MnFe6Ge6 (Immm)

The starting structure is a calculated one from the Alexandria database (agm006090566).

We optimised the atoms and lattice with plane-wave r2SCAN in VASP, keeping the symmetry. We then ran SOGGA (VASP) on the result. For comparison we relaxed it with PBEsol (GPAW) and the machine-learned potential MACE-MPA-0.

Computing times, on virtual CPUs of a shared Intel Xeon server
Method | k-points | One run
r2SCAN (VASP) | 8×8×8 | not given
r2SCAN (GPAW) | 8×8×8 | 19 min on 8 CPUs
PBEsol (GPAW) | 8×8×8 | 9.5 min on 8 CPUs
SOGGA (VASP) | 8×8×8 | not given
MACE-MPA-0 | n/a | under 1 s on 1 CPU
PBEsol+DMFT (w2dynamics) | 8×8×8 | not given
One run is the wall time to compute the 13-atom cell from scratch, at fixed geometry with those k-points, plus any analysis of its bands, orbitals and charges, which differs between methods. DMFT's k-points and times are for primitive cells, which can have fewer atoms, and one run covers its bands and all the iterations of its loop.

r2SCAN tends to overstate a metal's moments. The formation energy's elemental references include antiferromagnetic fcc Mn. SOGGA is a GGA for solids, which keeps the gradient expansion to second order. The density of states is a broadened average over interpolated bands, and can be 20% or more from the value at the Fermi level itself. The spins were started parallel, and another order may lie lower.

data_MnFe6Ge6
_symmetry_space_group_name_H-M 'Immm'
_symmetry_Int_Tables_number 71
_cell_length_a 5.018
_cell_length_b 8.099
_cell_length_c 8.7
_cell_angle_alpha 90
_cell_angle_beta 90
_cell_angle_gamma 90
loop_
_atom_site_label
_atom_site_fract_x
_atom_site_fract_y
_atom_site_fract_z
Mn1 0 0 0
Fe1 0 0.2461 0.5
Fe2 0.25 0.25 0.25
Ge1 0 0.3401 0
Ge2 0 0 0.326
Ge3 0.5 0 0.1595

Property | r2SCAN | PBEsol | MACE-MPA-0 | SOGGA
Formation energy (eV/atom) | −0.054 | −0.161 | −0.083 | n/a
Spin moment per atom (μB) | 1.31 | 0.95 | n/a | 1.12
Volume per atom (Å³) | 13.60 | 12.91 | 13.56 | n/a
Bulk modulus (GPa) | n/a | n/a | 126 | n/a
Density of states within 0.4 eV of E_F (states/eV per atom) | 0.44 | 0.86 | n/a | 0.78

It has no band gap in r2SCAN, and the states at the Fermi level are mainly Fe d. Dynamical mean-field theory (PBEsol+DMFT in w2dynamics; U = 6.6 eV and J = 0.82 eV on Fe d; U = 6 eV and J = 0.76 eV on Mn d) describes the paramagnet at 600 K. Such results depend on U and J. The paramagnet is a metal whose carriers scatter off the localised d electrons of Mn, so no mass enhancement is given. It has unscreened d moments of up to 3.6 μB.

At 0 K, MACE-MPA-0 finds no imaginary vibration at the zone centre.